Ca2LuRuO6 (P4/mmm)

Ca2LuRuO6 was built from Sr2ScRuO6 (Fm-3m) by rearranging the Sc and Ru atoms into a pattern of space group P4/mmm, then replacing Sc by Lu, then replacing Sr by Ca.

Method
Structure relaxed by r2SCAN in the program VASP. Relaxed separately: PBEsol (VASP) and the machine-learned potential SevenNet-l3i5.

Computing times, on virtual CPUs of a shared Intel Xeon server
Method | k-points | One run
r2SCAN (VASP) | 8×8×4 | not given
PBEsol (VASP) | 8×8×4 | not given
HSE06 (VASP) | 4×4×2 | not given
SevenNet-l3i5 | n/a | 1.2 s on 1 CPU
PBEsol+DMFT (w2dynamics) | 8×8×4 | 9.9 min on 8 CPUs
One run is the wall time to compute the 10-atom cell from scratch, at fixed geometry with those k-points, plus any analysis of its bands, orbitals and charges, which differs between methods. DMFT's k-points and times are for primitive cells, which can have fewer atoms, and one run covers its bands and all the iterations of its loop.

A machine-learned potential finds that this structure, once disturbed, distorts and gains at least 198 meV per atom. r2SCAN tends to overstate a metal's moments. The density of states is a broadened average over interpolated bands, and can be 20% or more from the value at the Fermi level itself. The spins were started parallel, and another order may lie lower.

Structure
data_Ca2LuRuO6
_symmetry_space_group_name_H-M 'P4/mmm'
_symmetry_Int_Tables_number 123
_cell_length_a 4.073
_cell_length_b 4.073
_cell_length_c 8.038
_cell_angle_alpha 90
_cell_angle_beta 90
_cell_angle_gamma 90
loop_
_atom_site_label
_atom_site_fract_x
_atom_site_fract_y
_atom_site_fract_z
O1 0 0.5 0.5
O2 0 0.5 0
O3 0.5 0.5 0.2668
Lu1 0.5 0.5 0
Ru1 0.5 0.5 0.5
Ca1 0 0 0.2393

Properties
Property | Method and value
Formation energy (eV/atom) | r2SCAN gives −2.452, PBEsol gives −2.256, SevenNet-l3i5 gives −2.201
Spin moment per atom (μB) | r2SCAN gives 0.27, PBEsol gives 0.25
Volume per atom (Å³) | r2SCAN gives 13.33, PBEsol gives 13.11, SevenNet-l3i5 gives 13.49
Density of states at E_F (states/eV per atom) | r2SCAN gives 0.18, PBEsol gives 0.38

It has no band gap in r2SCAN, and the states at the Fermi level are mainly O p and Lu f. Dynamical mean-field theory (PBEsol+DMFT in w2dynamics; U = 4.8 eV and J = 0.62 eV on Ru d; a static U of 8 eV on O p; no 4f states) describes the paramagnet at 600 K. Such results depend on U and J, and some true Mott insulators stay metals. The paramagnet is a bad metal, in which d electrons of Ru scatter too strongly to form quasiparticles, so it has no mass enhancement. It has unscreened d moments of up to 2.2 μB.

Stability
At 0 K, SevenNet-l3i5 finds it unstable, with imaginary vibration at the zone centre (down to 216i cm⁻¹).